Relaxed structures from a DFT study of Te on S's site in MoS2 (R3m)

They can include metastable forms and reference structures, such as a clean host or a free molecule. Learned potentials proposed many of the starting structures, and made any amorphous part.

A periodic cell (Mo16S31Te), relaxed in r2SCAN+rVV10:
48
Lattice="6.3508 -3.6667 -6.1949 0 7.3333 -6.1949 6.3508 3.6667 6.1949" pbc="T T T"
Mo 6.352 3.665 -12.377
Te 6.352 3.667 -8.133
S 1.585 6.417 -7.738
Mo 6.351 1.785 -6.205
Mo 4.724 4.607 -6.205
Mo 7.98 4.606 -6.205
S 6.352 3.666 -4.714
S 6.352 -1.825 -4.641
S 4.757 0.913 -4.637
S 7.946 0.913 -4.637
S 3.172 3.66 -4.639
S 9.533 3.66 -4.639
S 1.599 6.409 -4.64
S 4.767 6.422 -4.635
S 7.937 6.422 -4.635
S 11.105 6.409 -4.639
S 4.752 -0.885 -1.555
S 7.953 -0.885 -1.555
S 1.609 4.555 -1.555
S 11.094 4.554 -1.556
S 3.208 7.329 -1.555
S 9.496 7.329 -1.556
S 0.001 1.827 -1.543
S 3.182 1.834 -1.547
S 6.352 1.842 -1.547
S 9.522 1.834 -1.547
S 4.772 4.578 -1.549
S 7.932 4.577 -1.549
S 6.352 7.327 -1.549
S 4.768 10.084 -1.542
Mo 3.178 0.009 0.008
Mo 6.353 0.008 0.001
Mo 9.527 0.009 0.008
Mo 1.598 2.743 0.007
Mo 11.106 2.743 0.007
Mo 4.767 2.751 0.011
Mo 7.937 2.751 0.011
Mo 3.183 5.494 0
Mo 6.352 5.497 0.01
Mo 9.521 5.493 0
Mo 4.774 8.243 0.007
Mo 7.931 8.243 0.007
S 3.183 1.835 1.57
S 6.352 1.833 1.565
S 9.521 1.835 1.571
S 4.764 4.583 1.564
S 7.94 4.583 1.564
S 6.353 7.327 1.568

A periodic cell (Mo16S31Te), relaxed in r2SCAN+rVV10:
48
Lattice="6.3508 -3.6667 -6.1949 0 7.3333 -6.1949 6.3508 3.6667 6.1949" pbc="T T T"
S 6.353 3.666 -7.676
Mo 3.181 1.833 -6.191
Mo 6.352 1.786 -6.187
Mo 9.526 1.833 -6.19
Mo 4.725 4.607 -6.187
Mo 7.981 4.607 -6.187
Mo 6.353 7.332 -6.191
S 6.353 -1.843 -4.666
S 1.583 6.418 -4.666
S 11.123 6.418 -4.666
S 4.75 0.881 -4.642
S 7.956 0.882 -4.642
S 3.144 3.671 -4.641
S 9.562 3.67 -4.641
S 4.743 6.447 -4.642
S 7.962 6.448 -4.641
Te 6.353 3.665 -4.252
S 4.771 -0.916 -1.562
S 7.935 -0.916 -1.562
S 3.182 1.835 -1.58
S 6.352 1.812 -1.555
S 9.523 1.835 -1.58
S 1.592 4.585 -1.563
S 4.747 4.594 -1.554
S 7.958 4.593 -1.554
S 11.114 4.586 -1.563
S 3.176 7.327 -1.56
S 6.353 7.33 -1.579
S 9.531 7.327 -1.56
Mo 3.174 0.005 -0.023
Mo 9.532 0.005 -0.023
Mo 1.593 2.742 -0.022
Mo 4.765 2.75 -0.017
Mo 7.94 2.749 -0.017
Mo 11.112 2.741 -0.023
Mo 6.352 5.501 -0.016
Mo 4.773 8.248 -0.022
Mo 7.933 8.248 -0.023
S 3.176 1.831 1.535
S 6.353 1.841 1.545
S 9.529 1.831 1.535
S 4.771 4.579 1.545
S 7.934 4.579 1.544
S 6.354 7.334 1.537
S 4.763 2.747 4.615
S 7.942 2.748 4.615
S 6.353 5.5 4.614
Mo 6.353 3.665 6.165

A periodic cell (Mo32S63Te), relaxed in r2SCAN+rVV10:
96
Lattice="-12.7017 0 0 -6.3508 -11 0 -6.3508 -3.6667 12.3898" pbc="T T T"
Mo -19.053 -11 0.012
Mo -15.877 -11 0.016
Mo -9.526 -11 0.016
Mo -14.291 -8.251 0.02
Mo -11.112 -8.251 0.021
Mo -17.465 -8.25 0.016
Mo -7.938 -8.25 0.016
Mo -12.702 -5.498 0.021
Mo -9.518 -5.495 0.031
Mo -6.351 -5.501 0.021
Mo -3.183 -5.495 0.03
Mo -14.29 -2.75 0.016
Mo -11.114 -2.75 0.016
Mo -7.939 -2.75 0.021
Mo -4.763 -2.75 0.021
Mo -6.351 -0.009 0.03
S -15.879 -9.167 1.571
S -12.702 -9.167 1.577
S -9.525 -9.167 1.571
S -6.351 -9.169 1.569
S -14.29 -6.416 1.577
S -11.113 -6.416 1.577
S -7.934 -6.42 1.578
S -4.768 -6.42 1.577
S -12.702 -3.665 1.571
S -9.527 -3.661 1.578
S -6.351 -3.666 1.575
S -3.175 -3.661 1.577
S -11.117 -0.915 1.569
S -7.944 -0.919 1.577
S -4.758 -0.919 1.577
S -1.585 -0.915 1.569
S -15.871 -11.004 4.636
S -12.702 -11.005 4.628
S -9.532 -11.004 4.636
S -17.465 -8.242 4.635
S -14.288 -8.249 4.628
S -11.116 -8.249 4.628
S -7.938 -8.242 4.635
S -15.882 -5.497 4.628
S -12.702 -5.502 4.628
S -9.522 -5.497 4.628
S -6.351 -5.498 4.637
S -14.296 -2.753 4.636
S -11.107 -2.753 4.636
S -7.938 -2.75 4.637
S -4.764 -2.75 4.637
S -19.052 -10.999 4.708
Mo -17.424 -10.059 6.2
Mo -14.28 -10.082 6.182
Mo -11.123 -10.082 6.182
Mo -7.979 -10.059 6.2
Mo -15.871 -7.325 6.182
Mo -12.701 -7.333 6.182
Mo -9.532 -7.325 6.182
Mo -6.351 -7.327 6.193
Mo -14.293 -4.592 6.182
Mo -11.11 -4.592 6.182
Mo -7.938 -4.583 6.189
Mo -4.764 -4.583 6.189
Mo -12.702 -1.879 6.2
Mo -9.521 -1.836 6.194
Mo -6.351 -1.834 6.189
Mo -3.18 -1.836 6.194
S -15.843 -11 7.747
S -12.702 -10.999 7.742
S -9.56 -10.999 7.747
S -17.448 -8.22 7.747
S -14.285 -8.247 7.738
S -11.118 -8.247 7.738
S -7.956 -8.22 7.747
S -15.877 -5.5 7.742
S -12.702 -5.505 7.738
S -9.527 -5.5 7.741
S -6.351 -5.494 7.746
S -14.306 -2.78 7.747
S -11.097 -2.78 7.747
S -7.934 -2.753 7.747
S -4.768 -2.753 7.747
Te -19.053 -11 8.126
S -12.702 -12.831 10.849
S -17.463 -4.584 10.849
S -7.94 -4.584 10.849
S -19.053 -12.854 10.872
S -22.228 -12.833 10.851
S -15.878 -12.833 10.851
S -20.658 -10.073 10.872
S -17.447 -10.073 10.872
S -14.288 -10.079 10.857
S -11.115 -10.079 10.857
S -19.053 -7.334 10.851
S -15.873 -7.334 10.857
S -12.702 -7.333 10.857
S -9.53 -7.334 10.856
S -14.287 -4.586 10.857
S -11.117 -4.586 10.856

A periodic cell (Mo16S31Te), relaxed in HSE06:
48
Lattice="6.3508 -3.6667 -6.1949 0 7.3333 -6.1949 6.3508 3.6667 6.1949" pbc="T T T"
S 4.763 0.92 -7.738
S 3.179 3.661 -7.736
S 6.352 3.667 -7.657
S 9.526 3.661 -7.735
S 4.77 6.418 -7.738
S 7.934 6.418 -7.738
Mo 3.181 1.832 -6.191
Mo 6.353 1.786 -6.187
Mo 9.526 1.832 -6.19
Mo 4.725 4.606 -6.187
Mo 7.981 4.607 -6.187
Mo 6.354 7.332 -6.191
S 6.353 -1.843 -4.685
S 4.75 0.881 -4.661
S 7.956 0.882 -4.661
S 3.144 3.671 -4.661
S 9.562 3.67 -4.66
S 1.583 6.418 -4.685
S 4.744 6.447 -4.661
S 7.962 6.448 -4.661
S 11.123 6.418 -4.685
Te 6.353 3.665 -4.272
S 3.181 1.835 -1.561
S 9.523 1.835 -1.561
S 6.353 7.33 -1.56
S 6.352 1.813 -1.536
S 1.592 4.586 -1.544
S 4.747 4.594 -1.535
S 7.958 4.594 -1.535
Mo 3.174 0.004 -0.023
Mo 9.533 0.004 -0.023
Mo 1.594 2.741 -0.022
Mo 4.765 2.749 -0.017
Mo 7.941 2.748 -0.017
Mo 11.112 2.74 -0.023
Mo 6.353 5.5 -0.016
Mo 4.774 8.247 -0.022
Mo 7.934 8.248 -0.023
S 3.177 1.831 1.516
S 6.353 1.841 1.526
S 9.529 1.831 1.516
S 4.772 4.579 1.526
S 7.934 4.579 1.525
S 6.354 7.334 1.517
S 4.763 2.748 4.634
S 7.942 2.748 4.634
S 6.353 5.501 4.633
Mo 6.353 3.664 6.165

A periodic cell (Mo16S31Te), relaxed in DD-RSH-CAM:
48
Lattice="6.3508 -3.6667 -6.1949 0 7.3333 -6.1949 6.3508 3.6667 6.1949" pbc="T T T"
S 4.762 0.92 -7.738
S 7.943 0.92 -7.738
S 3.179 3.661 -7.736
S 6.352 3.667 -7.656
S 9.526 3.661 -7.735
S 4.77 6.418 -7.737
S 7.934 6.418 -7.737
Mo 3.181 1.832 -6.191
Mo 6.353 1.786 -6.187
Mo 9.526 1.832 -6.19
Mo 4.725 4.606 -6.187
Mo 7.982 4.607 -6.187
Mo 6.354 7.332 -6.191
S 6.353 -1.843 -4.686
S 4.75 0.881 -4.661
S 7.956 0.882 -4.661
S 3.144 3.671 -4.661
S 9.562 3.67 -4.661
S 1.583 6.418 -4.686
S 4.744 6.447 -4.661
S 7.962 6.448 -4.661
S 11.123 6.418 -4.685
Te 6.353 3.665 -4.272
S 3.181 1.835 -1.56
S 9.523 1.835 -1.561
S 6.353 7.33 -1.559
S 6.352 1.813 -1.536
S 4.747 4.595 -1.535
S 7.958 4.594 -1.535
Mo 3.174 0.004 -0.023
Mo 9.533 0.004 -0.023
Mo 1.594 2.741 -0.022
Mo 4.765 2.749 -0.017
Mo 7.941 2.748 -0.017
Mo 11.112 2.74 -0.023
Mo 6.353 5.5 -0.016
Mo 4.774 8.247 -0.022
Mo 7.934 8.248 -0.023
S 3.177 1.831 1.515
S 6.353 1.841 1.526
S 9.529 1.831 1.516
S 4.772 4.579 1.525
S 7.934 4.579 1.524
S 6.354 7.334 1.517
S 4.763 2.748 4.635
S 7.942 2.748 4.634
S 6.353 5.501 4.634
Mo 6.353 3.664 6.165
